Relaxed structures: Mg2SnSiN4

A uniaxial stress strained Mg2SnSiN4 along [100]. Positive strain is tensile. The atoms and the rest of the lattice relaxed, so that the only stress is the imposed one.

Mg2SnSiN4 (I-4), relaxed in LDA (VASP):
{"group": "I-4", "cell": {"a": 4.67, "c": 8.757}, "sites": [["Mg", "2a", 0, 0, 0], ["Mg", "2c", 0, 0.5, 0.25], ["N", "8g", 0.2194, 0.7794, 0.6126], ["Si", "2b", 0, 0, 0.5], ["Sn", "2d", 0, 0.5, 0.75]]}

Mg2SnSiN4 (I-4), -0.75% uniaxial strain along [100], relaxed in LDA (VASP):
{"group": "C2", "cell": {"a": 6.581, "b": 8.799, "c": 4.635, "beta": 134.75}, "sites": [["Mg", "2a", 0, 0.9998, 0], ["Mg", "2b", 0, 0.7501, 0.5], ["N", "4c", 0.2194, 0.3874, 0.4398], ["N", "4c", 0.2207, 0.6127, 0.0009], ["Si", "2a", 0, 0.5001, 0], ["Sn", "2b", 0, 0.2498, 0.5]]}

Mg2SnSiN4 (I-4), +0.75% uniaxial strain along [100], relaxed in LDA (VASP):
{"group": "C2", "cell": {"a": 6.626, "b": 8.715, "c": 4.666, "beta": 134.76}, "sites": [["Mg", "2a", 0, 0.0002, 0], ["Mg", "2b", 0, 0.2499, 0.5], ["N", "4c", 0.219, 0.6126, 0.4394], ["N", "4c", 0.2207, 0.3874, 0.0014], ["Si", "2a", 0, 0.4999, 0], ["Sn", "2b", 0, 0.7502, 0.5]]}

Mg2SnSiN4 (I-4), +1.5% uniaxial strain along [100], relaxed in LDA (VASP):
{"group": "C2", "cell": {"a": 6.648, "b": 8.673, "c": 4.665, "beta": 134.52}, "sites": [["Mg", "2a", 0, 0.0005, 0], ["Mg", "2b", 0, 0.2498, 0.5], ["N", "4c", 0.2185, 0.6125, 0.4388], ["N", "4c", 0.2208, 0.3873, 0.0016], ["Si", "2a", 0, 0.4997, 0], ["Sn", "2b", 0, 0.7503, 0.5]]}

Mg2SnSiN4 (I-4), +1.5% uniaxial strain along [100], other dimensions held, relaxed in LDA (VASP):
{"group": "C2", "cell": {"a": 6.654, "b": 8.757, "c": 4.67, "beta": 134.57}, "sites": [["Mg", "2a", 0, 0.9997, 0], ["Mg", "2b", 0, 0.7502, 0.5], ["N", "4c", 0.218, 0.3874, 0.9976], ["N", "4c", 0.2207, 0.6127, 0.4392], ["Si", "2a", 0, 0.5002, 0], ["Sn", "2b", 0, 0.2497, 0.5]]}
